Crystal record: ThCoPb (P-62m)

This crystal was built from ThCoSn (P-62m) by replacing Sn by Pb.

Method
Our DFT code relaxed the cell in r2SCAN, with our DFT code's soft PAW datasets, plane waves to 500 eV, Gaussian smearing of 0.1 eV. A copy was also relaxed with PBEsol (our DFT code) and the machine-learned potential PET-OMat-S.

Computing times, on virtual CPUs of a shared Intel Xeon (Granite Rapids) server
Method | k-points | One run
r2SCAN (our DFT code) | 6×6×9 | 2.5 min on 2 CPUs
r2SCAN (VASP) | 6×6×9 | not given
PBEsol (our DFT code) | 6×6×9 | 2.2 min on 1 CPU
r2SCAN (our DFT code, second run) | 6×6×9 | 3.7 min on 1 CPU
PET-OMat-S | n/a | under 1 s on 1 CPU
One run is the wall time to compute the 9-atom cell from scratch, at fixed geometry with those k-points, plus any analysis of its bands, orbitals and charges, which differs between methods.

The properties listed below are for a state with no moment on Co. The density of states is a broadened average over interpolated bands, and can be 20% or more from the value at the Fermi level itself. The k-mesh alone can make changes of about 3% in the density of states, so its trend here is hardly resolved.

Properties
Property | Method and value
Formation energy (eV/atom) | r2SCAN gives −0.237, PBEsol gives −0.302, PET-OMat-S gives −0.259
Volume per atom (Å³) | r2SCAN gives 21.93, PBEsol gives 21.27, PET-OMat-S gives 22.27
Bulk modulus (GPa) | PET-OMat-S gives 103
Density of states within 0.4 eV of E_F (states/eV per atom) | r2SCAN gives 0.46, PBEsol gives 0.53

It has no band gap in r2SCAN.

Stability
At 0 K, PET-OMat-S finds no imaginary vibration in a supercell of 18 atoms.

Structure
The crystal is hexagonal (P-62m). Its primitive cell in JSON:
{"lattice_angstrom": [[7.5003, 0.0, 0.0], [-3.7501, 6.4954, 0.0], [0.0, 0.0, 4.0506]], "species": ["Co", "Co", "Co", "Pb", "Pb", "Pb", "Th", "Th", "Th"], "fractional": [[0.3333, 0.6667, 0.0], [0.0, 0.0, 0.5], [0.6667, 0.3333, 0.0], [0.7462, 0.7462, 0.0], [0.0, 0.2538, 0.0], [0.2538, 0.0, 0.0], [0.0, 0.5898, 0.5], [0.4102, 0.4102, 0.5], [0.5898, 0.0, 0.5]]}